Relaxed structures: Mn3Ni3Sn2

A uniaxial stress strained Mn3Ni3Sn2 along [100]. Positive strain is tensile. Indices refer to the conventional cell of the ordered crystal (Pm). The atoms and the rest of the lattice relaxed, so that the only stress is the imposed one.

Mn3Ni3Sn2 (Pm), -2.4% uniaxial strain along [100], spin-polarized, relaxed in PBE (VASP):
{"group": "Pm", "cell": {"a": 5.301, "b": 4.386, "c": 5.479, "beta": 118.05}, "sites": [["Mn", "1a", 0.1505, 0, 0.86], ["Mn", "1a", 0.6896, 0, 0.8621], ["Mn", "1b", 0.8472, 0.5, 0.1301], ["Ni", "1a", 0.158, 0, 0.3404], ["Ni", "1b", 0.3293, 0.5, 0.1464], ["Ni", "1b", 0.8389, 0.5, 0.6686], ["Sn", "1a", 0.6609, 0, 0.3461], ["Sn", "1b", 0.3255, 0.5, 0.6464]]}

Mn3Ni3Sn2 (Pm), -1.2% uniaxial strain along [100], spin-polarized, relaxed in PBE (VASP):
{"group": "Pm", "cell": {"a": 5.367, "b": 4.375, "c": 5.476, "beta": 118.47}, "sites": [["Mn", "1a", 0.148, 0, 0.8593], ["Mn", "1a", 0.6907, 0, 0.8608], ["Mn", "1b", 0.8492, 0.5, 0.1309], ["Ni", "1a", 0.159, 0, 0.3414], ["Ni", "1b", 0.3282, 0.5, 0.1479], ["Ni", "1b", 0.8384, 0.5, 0.6672], ["Sn", "1a", 0.66, 0, 0.3435], ["Sn", "1b", 0.3265, 0.5, 0.649]]}

Mn3Ni3Sn2 (Pm), +1.2% uniaxial strain along [100], spin-polarized, relaxed in PBE (VASP):
{"group": "Pm", "cell": {"a": 5.472, "b": 4.349, "c": 5.497, "beta": 119.27}, "sites": [["Mn", "1a", 0.8581, 0, 0.1431], ["Mn", "1a", 0.8583, 0, 0.6923], ["Mn", "1b", 0.132, 0.5, 0.8537], ["Ni", "1a", 0.3429, 0, 0.1606], ["Ni", "1b", 0.151, 0.5, 0.3258], ["Ni", "1b", 0.665, 0.5, 0.8379], ["Sn", "1a", 0.3386, 0, 0.6584], ["Sn", "1b", 0.6541, 0.5, 0.3283]]}

Mn3Ni3Sn2 (Pm), +2.4% uniaxial strain along [100], spin-polarized, relaxed in PBE (VASP):
{"group": "Pm", "cell": {"a": 5.471, "b": 4.336, "c": 5.545, "beta": 119.35}, "sites": [["Mn", "1a", 0.2828, 0, 0.1406], ["Mn", "1a", 0.8362, 0, 0.693], ["Mn", "1b", 0.7236, 0.5, 0.856], ["Ni", "1a", 0.8178, 0, 0.1615], ["Ni", "1b", 0.1718, 0.5, 0.3244], ["Ni", "1b", 0.1737, 0.5, 0.8377], ["Sn", "1a", 0.3217, 0, 0.6576], ["Sn", "1b", 0.6723, 0.5, 0.3292]]}

Mn3Ni3Sn2 (Pm), +2.4% uniaxial strain along [100], other dimensions held, spin-polarized, relaxed in PBE (VASP):
{"group": "Pm", "cell": {"a": 5.504, "b": 4.363, "c": 5.562, "beta": 119.45}, "sites": [["Mn", "1a", 0.8566, 0, 0.6916], ["Mn", "1a", 0.8592, 0, 0.1418], ["Mn", "1b", 0.1318, 0.5, 0.8565], ["Ni", "1a", 0.3428, 0, 0.1601], ["Ni", "1b", 0.1517, 0.5, 0.3253], ["Ni", "1b", 0.6652, 0.5, 0.838], ["Sn", "1a", 0.3377, 0, 0.6585], ["Sn", "1b", 0.6551, 0.5, 0.3282]]}
